Relaxed structures: Ti2GaN

In Ti2GaN, one Ti atom in 16 was replaced by Nb, W or Pb. All runs used one cell of 32 atoms, in which the atoms and the lattice relaxed.

Ti2GaN (P63/mmc), relaxed in HISS:
{"group": "P6_3/mmc", "cell": {"a": 2.966, "c": 13.227}, "sites": [["Ga", "2d", "1/3", "2/3", 0.75], ["N", "2a", 0, 0, 0], ["Ti", "4f", "1/3", "2/3", 0.0866]]}

Nb substituting for Ti in Ti2GaN (P63/mmc), 1 in 16, relaxed in r2SCAN:
{"group": "P3m1", "cell": {"a": 6.002, "c": 13.301}, "sites": [["Ga", "1a", 0, 0, 0.2498], ["Ga", "1c", "2/3", "1/3", 0.7507], ["Ga", "3d", 0.0013, 0.5006, 0.2495], ["Ga", "3d", 0.1704, 0.3408, 0.7517], ["N", "1b", "1/3", "2/3", 0.0005], ["N", "1b", "1/3", "2/3", 0.4995], ["N", "3d", 0.333, 0.1665, 0.0006], ["N", "3d", 0.3388, 0.1694, 0.4968], ["Nb", "1a", 0, 0, 0.5909], ["Ti", "1a", 0, 0, 0.9131], ["Ti", "1c", "2/3", "1/3", 0.0872], ["Ti", "1c", "2/3", "1/3", 0.4115], ["Ti", "3d", 0.0002, 0.5001, 0.5866], ["Ti", "3d", 0.1665, 0.333, 0.0869], ["Ti", "3d", 0.1668, 0.3336, 0.4124], ["Ti", "3d", 0.5001, 0.0003, 0.9143]]}

Nb substituting for Ti in Ti2GaN (P63/mmc), 1 in 16, relaxed in PBEsol:
{"group": "P3m1", "cell": {"a": 5.965, "c": 13.226}, "sites": [["Ga", "1a", 0, 0, 0.2498], ["Ga", "1c", "2/3", "1/3", 0.7506], ["Ga", "3d", 0.0013, 0.5006, 0.2495], ["Ga", "3d", 0.17, 0.34, 0.7517], ["N", "1b", "1/3", "2/3", 0.0005], ["N", "1b", "1/3", "2/3", 0.4995], ["N", "3d", 0.333, 0.1665, 0.0005], ["N", "3d", 0.3386, 0.1693, 0.4972], ["Nb", "1a", 0, 0, 0.59], ["Ti", "1a", 0, 0, 0.9136], ["Ti", "1c", "2/3", "1/3", 0.0867], ["Ti", "1c", "2/3", "1/3", 0.4121], ["Ti", "3d", 0.0002, 0.5001, 0.5861], ["Ti", "3d", 0.1665, 0.3331, 0.0864], ["Ti", "3d", 0.1669, 0.3337, 0.4129], ["Ti", "3d", 0.5001, 0.0002, 0.9147]]}

Nb substituting for Ti in Ti2GaN (P63/mmc), 1 in 16, relaxed in r2SCAN+SOC:
{"group": "P3m1", "cell": {"a": 6.002, "c": 13.301}, "sites": [["Ga", "1a", 0, 0, 0.2498], ["Ga", "1c", "2/3", "1/3", 0.7507], ["Ga", "3d", 0.0013, 0.5006, 0.2495], ["Ga", "3d", 0.1704, 0.3408, 0.7517], ["N", "1b", "1/3", "2/3", 0.0005], ["N", "1b", "1/3", "2/3", 0.4995], ["N", "3d", 0.333, 0.1665, 0.0006], ["N", "3d", 0.3388, 0.1694, 0.4968], ["Nb", "1a", 0, 0, 0.5909], ["Ti", "1a", 0, 0, 0.9131], ["Ti", "1c", "2/3", "1/3", 0.0872], ["Ti", "1c", "2/3", "1/3", 0.4115], ["Ti", "3d", 0.0002, 0.5001, 0.5866], ["Ti", "3d", 0.1665, 0.333, 0.0869], ["Ti", "3d", 0.1668, 0.3336, 0.4124], ["Ti", "3d", 0.5001, 0.0003, 0.9143]]}

Nb substituting for Ti in Ti2GaN (P63/mmc), 1 in 16, relaxed in HSE06:
{"group": "P3m1", "cell": {"a": 5.964, "c": 13.33}, "sites": [["Ga", "1a", 0, 0, 0.2499], ["Ga", "1c", "2/3", "1/3", 0.7506], ["Ga", "3d", 0.001, 0.5005, 0.2496], ["Ga", "3d", 0.1698, 0.3396, 0.7516], ["N", "1b", "1/3", "2/3", 0.0006], ["N", "1b", "1/3", "2/3", 0.4996], ["N", "3d", 0.3331, 0.1666, 0.0006], ["N", "3d", 0.3391, 0.1695, 0.4966], ["Nb", "1a", 0, 0, 0.5899], ["Ti", "1a", 0, 0, 0.9141], ["Ti", "1c", "2/3", "1/3", 0.0868], ["Ti", "1c", "2/3", "1/3", 0.4124], ["Ti", "3d", 0.0001, 0.5001, 0.5858], ["Ti", "3d", 0.1665, 0.3331, 0.0864], ["Ti", "3d", 0.1668, 0.3336, 0.4132], ["Ti", "3d", 0.5001, 0.0003, 0.9148]]}

Nb substituting for Ti in Ti2GaN (P63/mmc), 1 in 16, relaxed in HISS:
{"group": "P3m1", "cell": {"a": 5.938, "c": 13.279}, "sites": [["Ga", "1a", 0, 0, 0.2499], ["Ga", "1c", "2/3", "1/3", 0.7506], ["Ga", "3d", 0.0008, 0.5004, 0.2496], ["Ga", "3d", 0.1701, 0.3403, 0.7517], ["N", "1b", "1/3", "2/3", 0.0007], ["N", "1b", "1/3", "2/3", 0.4996], ["N", "3d", 0.3331, 0.1665, 0.0007], ["N", "3d", 0.3392, 0.1696, 0.4962], ["Nb", "1a", 0, 0, 0.5905], ["Ti", "1a", 0, 0, 0.9139], ["Ti", "1c", "2/3", "1/3", 0.0872], ["Ti", "1c", "2/3", "1/3", 0.4121], ["Ti", "3d", 0.0001, 0.5, 0.5862], ["Ti", "3d", 0.1665, 0.333, 0.0868], ["Ti", "3d", 0.1668, 0.3335, 0.4128], ["Ti", "3d", 0.5002, 0.0003, 0.9146]]}

W substituting for Ti in Ti2GaN (P63/mmc), 1 in 16, relaxed in r2SCAN:
{"group": "P3m1", "cell": {"a": 5.979, "c": 13.29}, "sites": [["Ga", "1a", 0, 0, 0.2501], ["Ga", "1c", "2/3", "1/3", 0.7511], ["Ga", "3d", 0.0005, 0.5003, 0.2499], ["Ga", "3d", 0.1665, 0.333, 0.7501], ["N", "1b", "1/3", "2/3", 0], ["N", "1b", "1/3", "2/3", 0.5], ["N", "3d", 0.3338, 0.1669, 0.0003], ["N", "3d", 0.3371, 0.1686, 0.498], ["Ti", "1a", 0, 0, 0.9139], ["Ti", "1c", "2/3", "1/3", 0.0873], ["Ti", "1c", "2/3", "1/3", 0.4119], ["Ti", "3d", 0.0003, 0.5002, 0.5875], ["Ti", "3d", 0.1665, 0.3331, 0.4128], ["Ti", "3d", 0.1668, 0.3335, 0.087], ["Ti", "3d", 0.5002, 0.0004, 0.9127], ["W", "1a", 0, 0, 0.5907]]}

W substituting for Ti in Ti2GaN (P63/mmc), 1 in 16, relaxed in PBEsol:
{"group": "P3m1", "cell": {"a": 5.944, "c": 13.214}, "sites": [["Ga", "1a", 0, 0, 0.2501], ["Ga", "1c", "2/3", "1/3", 0.751], ["Ga", "3d", 0.0006, 0.5003, 0.2499], ["Ga", "3d", 0.1665, 0.3329, 0.7502], ["N", "1b", "1/3", "2/3", 0.4999], ["N", "1b", "1/3", "2/3", 0.9999], ["N", "3d", 0.3338, 0.1669, 0.0003], ["N", "3d", 0.3373, 0.1686, 0.4983], ["Ti", "1a", 0, 0, 0.9142], ["Ti", "1c", "2/3", "1/3", 0.0867], ["Ti", "1c", "2/3", "1/3", 0.4126], ["Ti", "3d", 0.0005, 0.5003, 0.587], ["Ti", "3d", 0.1667, 0.3334, 0.4134], ["Ti", "3d", 0.1668, 0.3335, 0.0865], ["Ti", "3d", 0.5001, 0.0002, 0.9131], ["W", "1a", 0, 0, 0.5894]]}

W substituting for Ti in Ti2GaN (P63/mmc), 1 in 16, relaxed in r2SCAN+SOC:
{"group": "P3m1", "cell": {"a": 5.979, "c": 13.29}, "sites": [["Ga", "1a", 0, 0, 0.2501], ["Ga", "1c", "2/3", "1/3", 0.7511], ["Ga", "3d", 0.0005, 0.5002, 0.2499], ["Ga", "3d", 0.1665, 0.3331, 0.7501], ["N", "1b", "1/3", "2/3", 0], ["N", "1b", "1/3", "2/3", 0.4999], ["N", "3d", 0.3338, 0.1669, 0.0003], ["N", "3d", 0.3371, 0.1685, 0.498], ["Ti", "1a", 0, 0, 0.9139], ["Ti", "1c", "2/3", "1/3", 0.0873], ["Ti", "1c", "2/3", "1/3", 0.4119], ["Ti", "3d", 0.0004, 0.5002, 0.5874], ["Ti", "3d", 0.1666, 0.3331, 0.4128], ["Ti", "3d", 0.1668, 0.3335, 0.087], ["Ti", "3d", 0.5002, 0.0004, 0.9127], ["W", "1a", 0, 0, 0.5907]]}

W substituting for Ti in Ti2GaN (P63/mmc), 1 in 16, relaxed in HSE06:
{"group": "P3m1", "cell": {"a": 5.945, "c": 13.309}, "sites": [["Ga", "1a", 0, 0, 0.2503], ["Ga", "1c", "2/3", "1/3", 0.7512], ["Ga", "3d", 0.0005, 0.5003, 0.25], ["Ga", "3d", 0.1668, 0.3337, 0.75], ["N", "1b", "1/3", "2/3", 0.0003], ["N", "1b", "1/3", "2/3", 0.5], ["N", "3d", 0.3339, 0.1669, 0.0004], ["N", "3d", 0.3378, 0.1689, 0.4976], ["Ti", "1a", 0, 0, 0.9147], ["Ti", "1c", "2/3", "1/3", 0.0869], ["Ti", "1c", "2/3", "1/3", 0.4123], ["Ti", "3d", 0.0001, 0.5001, 0.5865], ["Ti", "3d", 0.1664, 0.3329, 0.4137], ["Ti", "3d", 0.1667, 0.3334, 0.0865], ["Ti", "3d", 0.5002, 0.0004, 0.9134], ["W", "1a", 0, 0, 0.5902]]}

W substituting for Ti in Ti2GaN (P63/mmc), 1 in 16, relaxed in HISS:
{"group": "P3m1", "cell": {"a": 5.919, "c": 13.254}, "sites": [["Ga", "1a", 0, 0, 0.2502], ["Ga", "1c", "2/3", "1/3", 0.7512], ["Ga", "3d", 0.0003, 0.5002, 0.25], ["Ga", "3d", 0.1672, 0.3345, 0.75], ["N", "1b", "1/3", "2/3", 0.0006], ["N", "1b", "1/3", "2/3", 0.5], ["N", "3d", 0.3338, 0.1669, 0.0005], ["N", "3d", 0.3378, 0.1689, 0.4973], ["Ti", "1a", 0, 0, 0.9144], ["Ti", "1c", "2/3", "1/3", 0.0873], ["Ti", "1c", "2/3", "1/3", 0.4121], ["Ti", "3d", 0.0001, 0.5001, 0.5866], ["Ti", "3d", 0.1663, 0.3326, 0.4132], ["Ti", "3d", 0.1666, 0.3333, 0.0868], ["Ti", "3d", 0.5002, 0.0005, 0.9133], ["W", "1a", 0, 0, 0.591]]}

Pb substituting for Ti in Ti2GaN (P63/mmc), 1 in 16, relaxed in r2SCAN:
{"group": "P3m1", "cell": {"a": 6.027, "c": 13.623}, "sites": [["Ga", "1a", 0, 0, 0.2474], ["Ga", "1c", "2/3", "1/3", 0.7499], ["Ga", "3d", 0.0074, 0.5037, 0.2464], ["Ga", "3d", 0.1894, 0.3788, 0.766], ["N", "1b", "1/3", "2/3", 0.0042], ["N", "1b", "1/3", "2/3", 0.4941], ["N", "3d", 0.3314, 0.1657, 0.0038], ["N", "3d", 0.3475, 0.1738, 0.4819], ["Pb", "1a", 0, 0, 0.6341], ["Ti", "1a", 0, 0, 0.9133], ["Ti", "1c", "2/3", "1/3", 0.0899], ["Ti", "1c", "2/3", "1/3", 0.4003], ["Ti", "3d", 0.166, 0.332, 0.4083], ["Ti", "3d", 0.166, 0.3321, 0.0874], ["Ti", "3d", 0.502, 0.0041, 0.921], ["Ti", "3d", 0.5038, 0.0076, 0.5741]]}

Pb substituting for Ti in Ti2GaN (P63/mmc), 1 in 16, relaxed in PBEsol:
{"group": "P3m1", "cell": {"a": 5.985, "c": 13.544}, "sites": [["Ga", "1a", 0, 0, 0.2474], ["Ga", "1c", "2/3", "1/3", 0.7497], ["Ga", "3d", 0.0056, 0.5028, 0.2465], ["Ga", "3d", 0.188, 0.376, 0.7659], ["N", "1b", "1/3", "2/3", 0.0041], ["N", "1b", "1/3", "2/3", 0.4938], ["N", "3d", 0.3315, 0.1657, 0.0037], ["N", "3d", 0.3451, 0.1726, 0.4832], ["Pb", "1a", 0, 0, 0.6309], ["Ti", "1a", 0, 0, 0.9147], ["Ti", "1c", "2/3", "1/3", 0.089], ["Ti", "1c", "2/3", "1/3", 0.4017], ["Ti", "3d", 0.1661, 0.3323, 0.0871], ["Ti", "3d", 0.1664, 0.3328, 0.4083], ["Ti", "3d", 0.5018, 0.0037, 0.9211], ["Ti", "3d", 0.5031, 0.0063, 0.5738]]}

Pb substituting for Ti in Ti2GaN (P63/mmc), 1 in 16, relaxed in r2SCAN+SOC:
{"group": "P3m1", "cell": {"a": 6.025, "c": 13.63}, "sites": [["Ga", "1a", 0, 0, 0.2474], ["Ga", "1c", "2/3", "1/3", 0.7501], ["Ga", "3d", 0.0077, 0.5038, 0.2464], ["Ga", "3d", 0.1896, 0.3792, 0.7661], ["N", "1b", "1/3", "2/3", 0.0043], ["N", "1b", "1/3", "2/3", 0.494], ["N", "3d", 0.3314, 0.1657, 0.0039], ["N", "3d", 0.3479, 0.1739, 0.4816], ["Pb", "1a", 0, 0, 0.6357], ["Ti", "1a", 0, 0, 0.9134], ["Ti", "1c", "2/3", "1/3", 0.0899], ["Ti", "1c", "2/3", "1/3", 0.4], ["Ti", "3d", 0.166, 0.3319, 0.4083], ["Ti", "3d", 0.1661, 0.3321, 0.0874], ["Ti", "3d", 0.502, 0.0041, 0.9209], ["Ti", "3d", 0.504, 0.008, 0.5739]]}

Pb substituting for Ti in Ti2GaN (P63/mmc), 1 in 16, relaxed in HSE06:
{"group": "P3m1", "cell": {"a": 5.99, "c": 13.665}, "sites": [["Ga", "1a", 0, 0, 0.2476], ["Ga", "1c", "2/3", "1/3", 0.7498], ["Ga", "3d", 0.0065, 0.5032, 0.2463], ["Ga", "3d", 0.1875, 0.375, 0.7672], ["N", "1b", "1/3", "2/3", 0.0044], ["N", "1b", "1/3", "2/3", 0.4934], ["N", "3d", 0.3313, 0.1657, 0.0044], ["N", "3d", 0.3488, 0.1744, 0.4808], ["Pb", "1a", 0, 0, 0.6327], ["Ti", "1a", 0, 0, 0.9149], ["Ti", "1c", "2/3", "1/3", 0.0895], ["Ti", "1c", "2/3", "1/3", 0.4], ["Ti", "3d", 0.166, 0.3319, 0.0872], ["Ti", "3d", 0.1662, 0.3325, 0.4089], ["Ti", "3d", 0.5021, 0.0042, 0.9219], ["Ti", "3d", 0.5037, 0.0074, 0.5727]]}

Pb substituting for Ti in Ti2GaN (P63/mmc), 1 in 16, relaxed in HISS:
{"group": "P3m1", "cell": {"a": 5.963, "c": 13.616}, "sites": [["Ga", "1a", 0, 0, 0.2478], ["Ga", "1c", "2/3", "1/3", 0.7501], ["Ga", "3d", 0.0076, 0.5038, 0.2461], ["Ga", "3d", 0.1882, 0.3765, 0.767], ["N", "1b", "1/3", "2/3", 0.0046], ["N", "1b", "1/3", "2/3", 0.4935], ["N", "3d", 0.3314, 0.1657, 0.0045], ["N", "3d", 0.3506, 0.1753, 0.4797], ["Pb", "1a", 0, 0, 0.6343], ["Ti", "1a", 0, 0, 0.914], ["Ti", "1c", "2/3", "1/3", 0.0902], ["Ti", "1c", "2/3", "1/3", 0.3989], ["Ti", "3d", 0.1658, 0.3316, 0.0875], ["Ti", "3d", 0.1662, 0.3323, 0.409], ["Ti", "3d", 0.5022, 0.0044, 0.9215], ["Ti", "3d", 0.5041, 0.0082, 0.5735]]}
